Relaxed structures: Hf2PdH2

Biaxial strain was applied to Hf2PdH2 in the (001) plane. Positive strain is tensile. Indices refer to the conventional cell of the ordered crystal (I4/mmm). The atoms and the rest of the lattice relaxed, so that the only stress is the imposed one.

Hf2PdH2 (I4/mmm), relaxed in PBE (VASP):
{"group": "I4/mmm", "cell": {"a": 3.206, "c": 12.273}, "sites": [["H", "4d", 0, 0.5, 0.25], ["Hf", "4e", 0, 0, 0.3577], ["Pd", "2a", 0, 0, 0]]}

Hf2PdH2 (I4/mmm), -1.5% biaxial strain in the (001) plane, relaxed in PBE (VASP):
{"group": "I4/mmm", "cell": {"a": 3.158, "c": 12.537}, "sites": [["H", "4d", 0, 0.5, 0.25], ["Hf", "4e", 0, 0, 0.3569], ["Pd", "2a", 0, 0, 0]]}

Hf2PdH2 (I4/mmm), +1.5% biaxial strain in the (001) plane, relaxed in PBE (VASP):
{"group": "I4/mmm", "cell": {"a": 3.254, "c": 12.016}, "sites": [["H", "4d", 0, 0.5, 0.25], ["Hf", "4e", 0, 0, 0.3582], ["Pd", "2a", 0, 0, 0]]}

Hf2PdH2 (I4/mmm), +3% biaxial strain in the (001) plane, relaxed in PBE (VASP):
{"group": "I4/mmm", "cell": {"a": 3.302, "c": 11.718}, "sites": [["H", "4d", 0, 0.5, 0.25], ["Hf", "4e", 0, 0, 0.3583], ["Pd", "2a", 0, 0, 0]]}

Hf2PdH2 (I4/mmm), +3% biaxial strain in the (001) plane, other dimensions held, relaxed in PBE (VASP):
{"group": "I4/mmm", "cell": {"a": 3.302, "c": 12.273}, "sites": [["H", "4d", 0, 0.5, 0.25], ["Hf", "4e", 0, 0, 0.3586], ["Pd", "2a", 0, 0, 0]]}
